Relaxed structures: SnSiGe2

One point defect at a time was put into SnSiGe2: Ge-on-Si antisite (site 3 of 3); Ge vacancy (site 2 of 6); Ge-on-Sn antisite (site 2 of 3). The perfect cell has 36 atoms. Its lattice was held, and the atoms relaxed.

A neutral Ge-on-Si antisite (site 3 of 3) in SnSiGe2 (P3m1), 36-atom cell, relaxed in PBEsol (GPAW):
{"group": "P31m", "cell": {"a": 7.107, "c": 20.384}, "sites": [["Ge", "1a", 0, 0, 0.3518], ["Ge", "1a", 0, 0, 0.5416], ["Ge", "1a", 0, 0, 0.663], ["Ge", "1a", 0, 0, 0.9926], ["Ge", "2b", "1/3", "2/3", 0.3504], ["Ge", "2b", "1/3", "2/3", 0.6609], ["Ge", "2b", "1/3", "2/3", 0.9935], ["Ge", "3c", 0, 0.6608, 0.505], ["Ge", "3c", 0, 0.6658, 0.8151], ["Ge", "3c", 0, 0.6675, 0.1714], ["Si", "2b", "1/3", "2/3", 0.5417], ["Si", "3c", 0, 0.6654, 0.3858], ["Si", "3c", 0, 0.666, 0.6969], ["Sn", "1a", 0, 0, 0.2216], ["Sn", "1a", 0, 0, 0.864], ["Sn", "2b", "1/3", "2/3", 0.2205], ["Sn", "2b", "1/3", "2/3", 0.865], ["Sn", "3c", 0, 0.6674, 0.0428]]}

A neutral Ge vacancy (site 2 of 6) in SnSiGe2 (P3m1), 36-atom cell, spin-polarized, relaxed in PBEsol (GPAW):
{"group": "P31m", "cell": {"a": 7.107, "c": 20.384}, "sites": [["Ge", "1a", 0, 0, 0.3526], ["Ge", "1a", 0, 0, 0.6607], ["Ge", "2b", "1/3", "2/3", 0.3479], ["Ge", "2b", "1/3", "2/3", 0.6635], ["Ge", "2b", "1/3", "2/3", 0.997], ["Ge", "3c", 0, 0.6651, 0.506], ["Ge", "3c", 0, 0.6734, 0.1642], ["Ge", "3c", 0, 0.684, 0.8188], ["Si", "1a", 0, 0, 0.541], ["Si", "2b", "1/3", "2/3", 0.5432], ["Si", "3c", 0, 0.6644, 0.3858], ["Si", "3c", 0, 0.6698, 0.6998], ["Sn", "1a", 0, 0, 0.2228], ["Sn", "1a", 0, 0, 0.889], ["Sn", "2b", "1/3", "2/3", 0.2158], ["Sn", "2b", "1/3", "2/3", 0.8669], ["Sn", "3c", 0, 0.7323, 0.0328]]}

A neutral Ge-on-Sn antisite (site 2 of 3) in SnSiGe2 (P3m1), 36-atom cell, relaxed in PBEsol (GPAW):
{"group": "P31m", "cell": {"a": 7.107, "c": 20.384}, "sites": [["Ge", "1a", 0, 0, 0.0417], ["Ge", "1a", 0, 0, 0.164], ["Ge", "1a", 0, 0, 0.5064], ["Ge", "1a", 0, 0, 0.8141], ["Ge", "2b", "1/3", "2/3", 0.1711], ["Ge", "2b", "1/3", "2/3", 0.505], ["Ge", "2b", "1/3", "2/3", 0.8175], ["Ge", "3c", 0, 0.317, 0.9962], ["Ge", "3c", 0, 0.3313, 0.3495], ["Ge", "3c", 0, 0.3346, 0.6611], ["Si", "1a", 0, 0, 0.3869], ["Si", "1a", 0, 0, 0.696], ["Si", "2b", "1/3", "2/3", 0.3852], ["Si", "2b", "1/3", "2/3", 0.6985], ["Si", "3c", 0, 0.3343, 0.5416], ["Sn", "2b", "1/3", "2/3", 0.0423], ["Sn", "3c", 0, 0.3288, 0.2188], ["Sn", "3c", 0, 0.3297, 0.8667]]}
